Computed properties of CoPt3Ni2 (Cmmm)

The starting structure is a calculated one from the Alexandria database (agm005599215).

How was it computed?
PBEsol: plane-wave DFT (our DFT code), gave the structure
PET-OMat-S: machine-learned potential, relaxed for itself
r2SCAN: meta-GGA DFT (VASP), at the PBEsol geometry

Computing times, on virtual CPUs of a shared AMD EPYC server
Method | k-points | One run
PBEsol (our DFT code) | 9×9×5 | 88 s on 2 CPUs
r2SCAN (VASP) | 9×9×5 | not given
PET-OMat-S | n/a | under 1 s on 1 CPU
PBEsol+DMFT (w2dynamics) | 10×10×6 | not given
One run is the wall time to compute the 12-atom cell from scratch, at fixed geometry with those k-points, plus any analysis of its bands, orbitals and charges, which differs between methods. DMFT's k-points and times are for primitive cells, which can have fewer atoms, and one run covers its bands and all the iterations of its loop.

The density of states is a broadened average over interpolated bands, and can be 20% or more from the value at the Fermi level itself. Bulk CoPt3Ni2 was computed with parallel spins. At its relaxed geometry under PBEsol, the lower of two antiparallel starts ends about 20 meV per magnetic atom higher, and no other order was tried.

Where are the atoms?
The crystal is orthorhombic (Cmmm). Its primitive cell in extended XYZ format, in Å:
12
Lattice="1.8875 -5.6784 0 1.8875 5.6784 0 0 0 7.2134" pbc="T T T"
Co 1.887 -1.943 0
Co 1.887 1.943 0
Ni 0 0 0
Ni 0 0 3.607
Ni 1.887 -1.903 3.607
Ni 1.887 1.903 3.607
Pt 1.887 0 1.791
Pt 1.887 0 5.422
Pt 1.887 -3.79 1.797
Pt 1.887 3.79 5.416
Pt 1.887 3.79 1.797
Pt 1.887 -3.79 5.416

What is known of its stability?
At 0 K, PBEsol finds no imaginary vibration at the zone centre.

What does the calculation predict?
Property | Method and value
Formation energy (eV/atom) | PBEsol gives −0.090, PET-OMat-S gives −0.102
Spin moment per atom (μB) | PBEsol gives 0.71, r2SCAN gives 0.83
Volume per atom (Å³) | PBEsol gives 12.89, PET-OMat-S gives 13.36
Bulk modulus (GPa) | PBEsol gives 253, PET-OMat-S gives 195
Density of states within 0.4 eV of E_F (states/eV per atom) | PBEsol gives 1.33, r2SCAN gives 0.96

It has no band gap in PBEsol, and the states at the Fermi level are mainly Ni d and Pt d. Dynamical mean-field theory (PBEsol+DMFT in w2dynamics; U = 7.3 eV and J = 0.88 eV on Co d; U = 8.5 eV and J = 0.93 eV on Ni d) describes the paramagnet at 600 K. Such results depend on U and J. The paramagnet is a metal whose quasiparticles are damped, so its mass enhancement is rough. It has a mass enhancement of 2.1 and unscreened d moments of up to 1.3 μB.